Relaxed structures: Pt3TeS5

A uniaxial stress strained Pt3TeS5 along [010]. Positive strain is tensile. Indices refer to the conventional cell of the ordered crystal (Cm). On the hexagonal axes of the simpler crystal in which S and Te aren't told apart, [010] is of the type <11-20>. The atoms and the rest of the lattice relaxed, so that the only stress is the imposed one.

Pt3TeS5 (Cm), relaxed in BEEF-vdW (VASP) (doubtful: it relaxed to a cell whose proportions differ from the given one's by over 8%):
{"group": "Cm", "cell": {"a": 13.262, "b": 3.652, "c": 8.632, "beta": 104.33}, "sites": [["Pt", "2a", 0.169, 0.5, 0.3405], ["Pt", "2a", 0.3409, 0, 0.6597], ["Pt", "2a", 0.4953, 0.5, 0.9957], ["S", "2a", 0.1203, 0.5, 0.0502], ["S", "2a", 0.2182, 0.5, 0.6272], ["S", "2a", 0.2976, 0, 0.3681], ["S", "2a", 0.3721, 0, 0.9445], ["S", "2a", 0.4662, 0.5, 0.7012], ["Te", "2a", 0.0204, 0, 0.3129]]}

Pt3TeS5 (Cm), relaxed in HSE06+D3(BJ) (our DFT code):
{"group": "Cm", "cell": {"a": 11.556, "b": 3.603, "c": 7.951, "beta": 95.69}, "sites": [["Pt", "2a", 0.1693, 0.5, 0.34], ["Pt", "2a", 0.342, 0, 0.6592], ["Pt", "2a", 0.4946, 0.5, 0.9963], ["S", "2a", 0.1299, 0.5, 0.0405], ["S", "2a", 0.2074, 0.5, 0.6372], ["S", "2a", 0.3092, 0, 0.3557], ["S", "2a", 0.3609, 0, 0.9559], ["S", "2a", 0.4783, 0.5, 0.6905], ["Te", "2a", 0.0084, 0, 0.3247]]}

Pt3TeS5 (Cm), relaxed in vdW-DF-C09 (SIESTA):
{"group": "Cm", "cell": {"a": 11.713, "b": 3.65, "c": 8.071, "beta": 95.98}, "sites": [["Pt", "2a", 0.17, 0.5, 0.3391], ["Pt", "2a", 0.3415, 0, 0.6598], ["Pt", "2a", 0.4953, 0.5, 0.9954], ["S", "2a", 0.1317, 0.5, 0.0389], ["S", "2a", 0.2059, 0.5, 0.6369], ["S", "2a", 0.3097, 0, 0.3563], ["S", "2a", 0.3607, 0, 0.957], ["S", "2a", 0.4787, 0.5, 0.6909], ["Te", "2a", 0.0065, 0, 0.3256]]}

Pt3TeS5 (Cm), -3% uniaxial strain along [010], relaxed in r2SCAN+D3(BJ) (our DFT code):
{"group": "Cm", "cell": {"a": 12.585, "b": 3.519, "c": 8.238, "beta": 99.88}, "sites": [["Pt", "2a", 0.1684, 0.5, 0.3408], ["Pt", "2a", 0.3423, 0, 0.6584], ["Pt", "2a", 0.4946, 0.5, 0.9966], ["S", "2a", 0.125, 0.5, 0.0452], ["S", "2a", 0.2135, 0.5, 0.6332], ["S", "2a", 0.3031, 0, 0.3595], ["S", "2a", 0.3659, 0, 0.9497], ["S", "2a", 0.4737, 0.5, 0.6956], ["Te", "2a", 0.0135, 0, 0.3209]]}

Pt3TeS5 (Cm), -3% uniaxial strain along [010], relaxed in rVV10 (our DFT code):
{"group": "Cm", "cell": {"a": 12.562, "b": 3.593, "c": 8.333, "beta": 98.48}, "sites": [["Pt", "2a", 0.1687, 0.5, 0.3404], ["Pt", "2a", 0.3417, 0, 0.6592], ["Pt", "2a", 0.4951, 0.5, 0.9964], ["S", "2a", 0.1275, 0.5, 0.0433], ["S", "2a", 0.2107, 0.5, 0.6343], ["S", "2a", 0.3057, 0, 0.3591], ["S", "2a", 0.3643, 0, 0.9519], ["S", "2a", 0.475, 0.5, 0.6934], ["Te", "2a", 0.0112, 0, 0.3219]]}

Pt3TeS5 (Cm), -3% uniaxial strain along [010], relaxed in BEEF-vdW (VASP):
{"group": "Cm", "cell": {"a": 13.679, "b": 3.543, "c": 8.626, "beta": 104.55}, "sites": [["Pt", "2a", 0.1692, 0.5, 0.3407], ["Pt", "2a", 0.3406, 0, 0.6595], ["Pt", "2a", 0.4955, 0.5, 0.9958], ["S", "2a", 0.1196, 0.5, 0.0493], ["S", "2a", 0.2189, 0.5, 0.628], ["S", "2a", 0.2966, 0, 0.367], ["S", "2a", 0.373, 0, 0.9456], ["S", "2a", 0.465, 0.5, 0.7], ["Te", "2a", 0.0215, 0, 0.3141]]}

Pt3TeS5 (Cm), -3% uniaxial strain along [010], relaxed in HSE06+D3(BJ) (our DFT code):
{"group": "Cm", "cell": {"a": 11.874, "b": 3.496, "c": 7.962, "beta": 95.91}, "sites": [["Pt", "2a", 0.1691, 0.5, 0.3402], ["Pt", "2a", 0.3421, 0, 0.6587], ["Pt", "2a", 0.4944, 0.5, 0.9965], ["S", "2a", 0.1293, 0.5, 0.0408], ["S", "2a", 0.2081, 0.5, 0.6372], ["S", "2a", 0.3093, 0, 0.3552], ["S", "2a", 0.361, 0, 0.9555], ["S", "2a", 0.4783, 0.5, 0.6907], ["Te", "2a", 0.0084, 0, 0.3253]]}

Pt3TeS5 (Cm), -1.5% uniaxial strain along [010], relaxed in r2SCAN+D3(BJ) (our DFT code):
{"group": "Cm", "cell": {"a": 12.36, "b": 3.573, "c": 8.223, "beta": 99.5}, "sites": [["Pt", "2a", 0.1684, 0.5, 0.3406], ["Pt", "2a", 0.3425, 0, 0.6585], ["Pt", "2a", 0.4944, 0.5, 0.9967], ["S", "2a", 0.1254, 0.5, 0.0451], ["S", "2a", 0.213, 0.5, 0.6332], ["S", "2a", 0.3039, 0, 0.3595], ["S", "2a", 0.3651, 0, 0.9498], ["S", "2a", 0.4745, 0.5, 0.6956], ["Te", "2a", 0.0128, 0, 0.321]]}

Pt3TeS5 (Cm), -1.5% uniaxial strain along [010], relaxed in rVV10 (our DFT code):
{"group": "Cm", "cell": {"a": 12.375, "b": 3.648, "c": 8.326, "beta": 98.27}, "sites": [["Pt", "2a", 0.1687, 0.5, 0.3402], ["Pt", "2a", 0.3417, 0, 0.6594], ["Pt", "2a", 0.4951, 0.5, 0.9963], ["S", "2a", 0.128, 0.5, 0.0432], ["S", "2a", 0.2102, 0.5, 0.6342], ["S", "2a", 0.3062, 0, 0.3595], ["S", "2a", 0.3639, 0, 0.952], ["S", "2a", 0.4753, 0.5, 0.6936], ["Te", "2a", 0.011, 0, 0.3216]]}

Pt3TeS5 (Cm), -1.5% uniaxial strain along [010], relaxed in BEEF-vdW (VASP) (doubtful: it relaxed to a cell whose proportions differ from the given one's by over 8%):
{"group": "Cm", "cell": {"a": 13.484, "b": 3.597, "c": 8.625, "beta": 104.45}, "sites": [["Pt", "2a", 0.1691, 0.5, 0.3406], ["Pt", "2a", 0.3407, 0, 0.6596], ["Pt", "2a", 0.4954, 0.5, 0.9958], ["S", "2a", 0.1198, 0.5, 0.0496], ["S", "2a", 0.2187, 0.5, 0.6277], ["S", "2a", 0.297, 0, 0.3674], ["S", "2a", 0.3727, 0, 0.9453], ["S", "2a", 0.4654, 0.5, 0.7004], ["Te", "2a", 0.0212, 0, 0.3137]]}

Pt3TeS5 (Cm), -1.5% uniaxial strain along [010], relaxed in HSE06+D3(BJ) (our DFT code):
{"group": "Cm", "cell": {"a": 11.708, "b": 3.55, "c": 7.956, "beta": 95.77}, "sites": [["Pt", "2a", 0.1692, 0.5, 0.3401], ["Pt", "2a", 0.3421, 0, 0.659], ["Pt", "2a", 0.4945, 0.5, 0.9964], ["S", "2a", 0.1296, 0.5, 0.0406], ["S", "2a", 0.2077, 0.5, 0.6372], ["S", "2a", 0.3093, 0, 0.3554], ["S", "2a", 0.3609, 0, 0.9557], ["S", "2a", 0.4783, 0.5, 0.6905], ["Te", "2a", 0.0084, 0, 0.325]]}

Pt3TeS5 (Cm), +1.5% uniaxial strain along [010], relaxed in r2SCAN+D3(BJ) (our DFT code):
{"group": "Cm", "cell": {"a": 11.95, "b": 3.682, "c": 8.193, "beta": 98.86}, "sites": [["Pt", "2a", 0.1684, 0.5, 0.3403], ["Pt", "2a", 0.3427, 0, 0.6588], ["Pt", "2a", 0.4942, 0.5, 0.9966], ["S", "2a", 0.1265, 0.5, 0.0448], ["S", "2a", 0.2118, 0.5, 0.6331], ["S", "2a", 0.3054, 0, 0.3597], ["S", "2a", 0.3639, 0, 0.9501], ["S", "2a", 0.4758, 0.5, 0.6956], ["Te", "2a", 0.0114, 0, 0.3209]]}

Pt3TeS5 (Cm), +1.5% uniaxial strain along [010], relaxed in rVV10 (our DFT code):
{"group": "Cm", "cell": {"a": 12.057, "b": 3.759, "c": 8.307, "beta": 98.01}, "sites": [["Pt", "2a", 0.1688, 0.5, 0.3398], ["Pt", "2a", 0.3415, 0, 0.6598], ["Pt", "2a", 0.4951, 0.5, 0.9961], ["S", "2a", 0.1286, 0.5, 0.043], ["S", "2a", 0.2093, 0.5, 0.634], ["S", "2a", 0.3067, 0, 0.36], ["S", "2a", 0.3634, 0, 0.9522], ["S", "2a", 0.4757, 0.5, 0.694], ["Te", "2a", 0.0109, 0, 0.3211]]}

Pt3TeS5 (Cm), +1.5% uniaxial strain along [010], relaxed in BEEF-vdW (VASP) (doubtful: it relaxed to a cell whose proportions differ from the given one's by over 8%):
{"group": "Cm", "cell": {"a": 13.057, "b": 3.707, "c": 8.635, "beta": 104.23}, "sites": [["Pt", "2a", 0.1689, 0.5, 0.3404], ["Pt", "2a", 0.341, 0, 0.6598], ["Pt", "2a", 0.4952, 0.5, 0.9957], ["S", "2a", 0.1207, 0.5, 0.0507], ["S", "2a", 0.2177, 0.5, 0.6267], ["S", "2a", 0.2983, 0, 0.3688], ["S", "2a", 0.3715, 0, 0.944], ["S", "2a", 0.4669, 0.5, 0.7018], ["Te", "2a", 0.0198, 0, 0.3122]]}

Pt3TeS5 (Cm), +1.5% uniaxial strain along [010], relaxed in HSE06+D3(BJ) (our DFT code):
{"group": "Cm", "cell": {"a": 11.412, "b": 3.658, "c": 7.946, "beta": 95.63}, "sites": [["Pt", "2a", 0.1694, 0.5, 0.3399], ["Pt", "2a", 0.3418, 0, 0.6595], ["Pt", "2a", 0.4947, 0.5, 0.9961], ["S", "2a", 0.1301, 0.5, 0.0403], ["S", "2a", 0.2071, 0.5, 0.6372], ["S", "2a", 0.3091, 0, 0.3561], ["S", "2a", 0.3609, 0, 0.9561], ["S", "2a", 0.4783, 0.5, 0.6905], ["Te", "2a", 0.0085, 0, 0.3244]]}

Pt3TeS5 (Cm), +3% uniaxial strain along [010], relaxed in r2SCAN+D3(BJ) (our DFT code):
{"group": "Cm", "cell": {"a": 11.79, "b": 3.737, "c": 8.181, "beta": 98.69}, "sites": [["Pt", "2a", 0.1684, 0.5, 0.3401], ["Pt", "2a", 0.3426, 0, 0.659], ["Pt", "2a", 0.4942, 0.5, 0.9966], ["S", "2a", 0.1269, 0.5, 0.0447], ["S", "2a", 0.2113, 0.5, 0.6331], ["S", "2a", 0.3057, 0, 0.3598], ["S", "2a", 0.3636, 0, 0.9502], ["S", "2a", 0.4761, 0.5, 0.6957], ["Te", "2a", 0.0112, 0, 0.3208]]}

Pt3TeS5 (Cm), +3% uniaxial strain along [010], relaxed in rVV10 (our DFT code):
{"group": "Cm", "cell": {"a": 11.917, "b": 3.815, "c": 8.298, "beta": 97.91}, "sites": [["Pt", "2a", 0.1689, 0.5, 0.3396], ["Pt", "2a", 0.3414, 0, 0.66], ["Pt", "2a", 0.4951, 0.5, 0.996], ["S", "2a", 0.129, 0.5, 0.0429], ["S", "2a", 0.2089, 0.5, 0.6338], ["S", "2a", 0.3068, 0, 0.3604], ["S", "2a", 0.3632, 0, 0.9523], ["S", "2a", 0.4758, 0.5, 0.6943], ["Te", "2a", 0.0109, 0, 0.3208]]}

Pt3TeS5 (Cm), +3% uniaxial strain along [010], relaxed in BEEF-vdW (VASP) (doubtful: it relaxed to a cell whose proportions differ from the given one's by over 8%):
{"group": "Cm", "cell": {"a": 12.856, "b": 3.762, "c": 8.625, "beta": 104.02}, "sites": [["Pt", "2a", 0.1688, 0.5, 0.3402], ["Pt", "2a", 0.3411, 0, 0.6598], ["Pt", "2a", 0.4951, 0.5, 0.9957], ["S", "2a", 0.1212, 0.5, 0.0509], ["S", "2a", 0.2173, 0.5, 0.6264], ["S", "2a", 0.2989, 0, 0.369], ["S", "2a", 0.3709, 0, 0.9437], ["S", "2a", 0.4676, 0.5, 0.7022], ["Te", "2a", 0.0191, 0, 0.312]]}

Pt3TeS5 (Cm), +3% uniaxial strain along [010], relaxed in HSE06+D3(BJ) (our DFT code):
{"group": "Cm", "cell": {"a": 11.281, "b": 3.712, "c": 7.941, "beta": 95.61}, "sites": [["Pt", "2a", 0.1695, 0.5, 0.3397], ["Pt", "2a", 0.3417, 0, 0.6597], ["Pt", "2a", 0.4948, 0.5, 0.9959], ["S", "2a", 0.1304, 0.5, 0.0402], ["S", "2a", 0.2069, 0.5, 0.6372], ["S", "2a", 0.309, 0, 0.3564], ["S", "2a", 0.3609, 0, 0.9562], ["S", "2a", 0.4782, 0.5, 0.6907], ["Te", "2a", 0.0087, 0, 0.3241]]}

Pt3TeS5 (Cm), +3% uniaxial strain along [010], relaxed in vdW-DF-C09 (SIESTA):
{"group": "Cm", "cell": {"a": 11.434, "b": 3.759, "c": 8.052, "beta": 95.87}, "sites": [["Pt", "2a", 0.1703, 0.5, 0.3388], ["Pt", "2a", 0.3411, 0, 0.6603], ["Pt", "2a", 0.4955, 0.5, 0.9951], ["S", "2a", 0.1324, 0.5, 0.0384], ["S", "2a", 0.2051, 0.5, 0.6371], ["S", "2a", 0.3094, 0, 0.3568], ["S", "2a", 0.3607, 0, 0.9575], ["S", "2a", 0.4786, 0.5, 0.6909], ["Te", "2a", 0.0069, 0, 0.3252]]}

Pt3TeS5 (Cm), +3% uniaxial strain along [010], other dimensions held, relaxed in r2SCAN+D3(BJ) (our DFT code):
{"group": "Cm", "cell": {"a": 12.142, "b": 3.737, "c": 8.207, "beta": 99.13}, "sites": [["Pt", "2a", 0.1685, 0.5, 0.3403], ["Pt", "2a", 0.342, 0, 0.6589], ["Pt", "2a", 0.4946, 0.5, 0.9964], ["S", "2a", 0.1242, 0.5, 0.0446], ["S", "2a", 0.2141, 0.5, 0.6331], ["S", "2a", 0.3025, 0, 0.3602], ["S", "2a", 0.367, 0, 0.9505], ["S", "2a", 0.4721, 0.5, 0.6954], ["Te", "2a", 0.015, 0, 0.3206]]}

Pt3TeS5 (Cm), +3% uniaxial strain along [010], other dimensions held, relaxed in rVV10 (our DFT code):
{"group": "Cm", "cell": {"a": 12.207, "b": 3.815, "c": 8.317, "beta": 98.12}, "sites": [["Pt", "2a", 0.1689, 0.5, 0.3398], ["Pt", "2a", 0.3412, 0, 0.6597], ["Pt", "2a", 0.4952, 0.5, 0.996], ["S", "2a", 0.1265, 0.5, 0.043], ["S", "2a", 0.2115, 0.5, 0.6338], ["S", "2a", 0.3046, 0, 0.3602], ["S", "2a", 0.3659, 0, 0.9523], ["S", "2a", 0.4728, 0.5, 0.6939], ["Te", "2a", 0.0136, 0, 0.3212]]}

Pt3TeS5 (Cm), +3% uniaxial strain along [010], other dimensions held, relaxed in BEEF-vdW (VASP) (doubtful: it relaxed to a cell whose proportions differ from the given one's by over 8%):
{"group": "Cm", "cell": {"a": 13.266, "b": 3.762, "c": 8.635, "beta": 104.36}, "sites": [["Pt", "2a", 0.1691, 0.5, 0.3403], ["Pt", "2a", 0.3404, 0, 0.6599], ["Pt", "2a", 0.4954, 0.5, 0.9956], ["S", "2a", 0.1183, 0.5, 0.0498], ["S", "2a", 0.22, 0.5, 0.6271], ["S", "2a", 0.2955, 0, 0.3684], ["S", "2a", 0.3744, 0, 0.9451], ["S", "2a", 0.4634, 0.5, 0.7008], ["Te", "2a", 0.0237, 0, 0.3131]]}

Pt3TeS5 (Cm), +3% uniaxial strain along [010], other dimensions held, relaxed in HSE06+D3(BJ) (our DFT code):
{"group": "Cm", "cell": {"a": 11.554, "b": 3.712, "c": 7.95, "beta": 95.67}, "sites": [["Pt", "2a", 0.1694, 0.5, 0.3399], ["Pt", "2a", 0.3416, 0, 0.6593], ["Pt", "2a", 0.4948, 0.5, 0.996], ["S", "2a", 0.1278, 0.5, 0.0403], ["S", "2a", 0.2095, 0.5, 0.6371], ["S", "2a", 0.3071, 0, 0.3562], ["S", "2a", 0.3634, 0, 0.9562], ["S", "2a", 0.4753, 0.5, 0.6906], ["Te", "2a", 0.0111, 0, 0.3244]]}
